Computed properties of Mo4Ag (Fmmm)

The starting structure is that of Mo (Im-3m), with 1/5 of the Mo replaced by Ag in one ordered arrangement.

Method
Structure relaxed by PBE in the program VASP. Relaxed separately: the machine-learned potential PET-MAD-S 1.6.

Computing times, on virtual CPUs of a shared server
Method | k-points | One run
PBE (VASP) | 14×14×14 | 5 min on 2 CPUs
PET-MAD-S 1.6 | n/a | under 1 s on 1 CPU
One run is the wall time to compute the 5-atom cell from scratch, at fixed geometry with those k-points, plus any analysis of its bands, orbitals and charges, which differs between methods.

The density of states is a broadened average over interpolated bands, and can be 20% or more from the value at the Fermi level itself.

Properties
Property | PBE | PET-MAD-S 1.6
Formation energy (eV/atom) | 0.194 | 0.209
Volume per atom (Å³) | 16.16 | 16.10
Bulk modulus (GPa) | n/a | 174
Density of states at E_F (states/eV per atom) | 0.65 | n/a

It has no band gap in PBE, and the states at the Fermi level are mainly Mo d.

Stability
At 0 K, PET-MAD-S 1.6 finds no imaginary vibration in a supercell of 80 atoms. In PBE it is unstable against its elements.

Structure
data_Mo4Ag
_symmetry_space_group_name_H-M 'Fmmm'
_symmetry_Int_Tables_number 69
_cell_length_a 3.175
_cell_length_b 4.425
_cell_length_c 23.01
_cell_angle_alpha 90
_cell_angle_beta 90
_cell_angle_gamma 90
loop_
_atom_site_label
_atom_site_fract_x
_atom_site_fract_y
_atom_site_fract_z
Mo1 0 0 0.2013
Mo2 0 0 0.3945
Ag1 0 0 0